Computed properties of Y2Rh3Si (P63/mmc)

The starting structure is a calculated one from the Alexandria database (agm002319817).

Structure relaxed by r2SCAN in our DFT code. Also run on that structure: the hybrid HSE06 (our DFT code). Relaxed separately: PBEsol (our DFT code) and the machine-learned potential PET-OMat-S.

Computing times, on virtual CPUs of a shared AMD EPYC server
Method | k-points | One run
r2SCAN (our DFT code) | 7×7×5 | 50 s on 1 CPU
r2SCAN (VASP) | 7×7×5 | not given
PBEsol (our DFT code) | 7×7×5 | 28 s on 1 CPU
r2SCAN+SOC (our DFT code) | 7×7×5 | 49 s on 2 CPUs
HSE06 (our DFT code) | 7×7×5 | 53 s on 8 CPUs
PET-OMat-S | n/a | under 1 s on 1 CPU
PBEsol+DMFT (w2dynamics) | 8×8×4 | not given
One run is the wall time to compute the 12-atom cell from scratch, at fixed geometry with those k-points, plus any analysis of its bands, orbitals and charges, which differs between methods. DMFT's k-points and times are for primitive cells, which can have fewer atoms, and one run covers its bands and all the iterations of its loop.

HSE06 tends to make a metal's bands too wide and its moments too large, so a GGA is often nearer to measurement. The density of states is a broadened average over interpolated bands, and can be 20% or more from the value at the Fermi level itself.

{"space_group": "P63/mmc (No. 194)", "abc_angstrom": [5.536, 5.536, 7.78], "angles": [90, 90, 120], "sites": [["Si", "2a", 0, 0, 0], ["Y", "4f", 0.3333, 0.6667, 0.0597], ["Rh", "6h", 0.3321, 0.166, 0.25]]}

At 0 K, PBEsol finds no imaginary vibration at the zone centre.

Property | Method and value
Formation energy (eV/atom) | r2SCAN gives −0.987, PBEsol gives −0.963, PET-OMat-S gives −0.925
Volume per atom (Å³) | r2SCAN gives 17.21, PBEsol gives 16.81, PET-OMat-S gives 17.50
Bulk modulus (GPa) | PBEsol gives 157, PET-OMat-S gives 135
Density of states within 0.4 eV of E_F (states/eV per atom) | r2SCAN gives 0.49, HSE06 gives 0.39, PBEsol gives 0.51
Shear modulus (GPa) | PBEsol gives 69, PET-OMat-S gives 52
Debye temperature from elasticity (K) | PBEsol gives 371, PET-OMat-S gives 326
Highest phonon at Γ (cm⁻¹) | PBEsol gives 348, PET-OMat-S gives 316

It has no band gap in r2SCAN. It has none in HSE06 either. Dynamical mean-field theory (PBEsol+DMFT in w2dynamics; U = 4.5 eV and J = 0.67 eV on Rh d) describes the paramagnet at 600 K. Such results depend on U and J. The paramagnet is a Fermi liquid. It has a mass enhancement of 1.1 and no large unscreened d moment.